Relaxed structures: SnGe5

Films of SnGe5 were cut with (001), (100) or (110) faces. Hydrogen caps every broken bond. Indices refer to the conventional cell of the ordered crystal (C2/m). On the cubic axes of the simpler crystal in which Ge and Sn aren't told apart, (001) is of the type {311}, (100) is of the type {110} and (110) is of the type {210}. The in-plane lattice was held at the bulk's, and all atoms relaxed.

The (001) surface of SnGe5 (C2/m), 10.7 Å film, hydrogen-capped, relaxed in PBE (GPAW):
18
Lattice="4.1879 0 0 -2.0939 6.9316 0 0 0 25.7959" pbc="T T F"
H 0 2.64 6.779
H 0 0.135 7
Ge 0 1.466 7.814
H 2.094 5.172 8.146
Ge 2.094 1.749 9.147
Sn 2.094 4.348 9.674
Ge 0 5.074 11.077
Ge 2.094 0.625 11.362
Ge 0 1.284 12.61
Ge 0 3.747 13.186
Ge 2.094 4.406 14.434
Ge 2.094 6.889 14.719
Sn 2.094 0.683 16.122
Ge 2.094 3.282 16.649
H 0 6.79 17.65
Ge 0 3.566 17.982
H 0 4.896 18.796
H 0 2.391 19.017

The (100) surface of SnGe5 (C2/m), 12.5 Å film, hydrogen-capped, relaxed in PBE (GPAW):
32
Lattice="11.8185 0 0 0 4.1879 0 0 0 26.1919" pbc="T T F"
H 11.671 0 6.523
H 3.044 2.094 6.484
H 5.778 0 6.706
H 9.037 2.094 6.747
Ge 0.781 0 7.79
Ge 2.145 2.094 7.772
Ge 6.719 0 7.965
Ge 8.068 2.094 7.983
Sn 3.694 2.094 9.936
Ge 5.295 0 9.985
Sn 11.068 0 9.969
Ge 9.474 2.094 10.018
Ge 6.674 0 12.067
Ge 2.171 2.094 12.129
Ge 8.095 2.094 12.097
Ge 0.768 0 12.161
Ge 5.131 0 14.031
Ge 11.044 0 14.125
Ge 3.729 2.094 14.063
Ge 9.624 2.094 14.095
Ge 0.605 0 16.207
Sn 6.65 0 16.223
Ge 8.244 2.094 16.174
Sn 2.206 2.094 16.256
Ge 11 0 18.227
Ge 9.65 2.094 18.209
Ge 5.118 0 18.402
Ge 3.755 2.094 18.42
H 8.681 2.094 19.445
H 0.122 0 19.486
H 6.047 0 19.669
H 2.855 2.094 19.708

The (110) surface of SnGe5 (C2/m), 7.9 Å film, hydrogen-capped, relaxed in PBE (GPAW):
40
Lattice="7.2409 -0.0001 0 -2.4245 10.7927 0 0 0 22.8121" pbc="T T F"
H 2.358 1.228 6.824
H 4.806 6.568 6.836
H 0.029 0.301 6.918
H 0.053 7.915 6.98
H 4.947 2.748 7.144
H 2.49 5.608 7.052
Ge 1.341 0.475 7.744
Ge 3.839 5.814 7.806
H 0.731 4.706 8.012
H 3.251 10.04 8.084
Ge 4.869 3.662 8.417
Sn -0.011 8.929 8.388
Ge -0.065 4.056 9.198
Ge 2.457 9.366 9.259
Ge 1.058 1.912 9.734
Ge 3.612 7.237 9.812
Sn 3.576 2.441 10.381
Ge -1.257 7.729 10.403
Ge 4.867 0.219 11.121
Ge 0.002 5.673 11.091
Ge -0.046 0.861 11.691
Ge 2.394 6.199 11.721
Ge 3.653 4.144 12.409
Sn -1.18 9.431 12.431
Ge 6.025 4.635 13
Ge 1.338 9.96 13.078
Ge -0.061 2.507 13.553
Ge 2.462 7.817 13.614
Sn 2.407 2.943 14.424
Ge 4.768 8.21 14.396
H 6.386 1.832 14.728
H 1.665 7.166 14.8
Ge 5.798 6.058 15.006
Ge 3.48 0.605 15.068
H 4.69 9.124 15.668
H 2.343 3.957 15.832
H -0.094 6.264 15.76
H 4.792 0.779 15.894
H 4.831 5.304 15.976
H 0.038 10.645 15.988
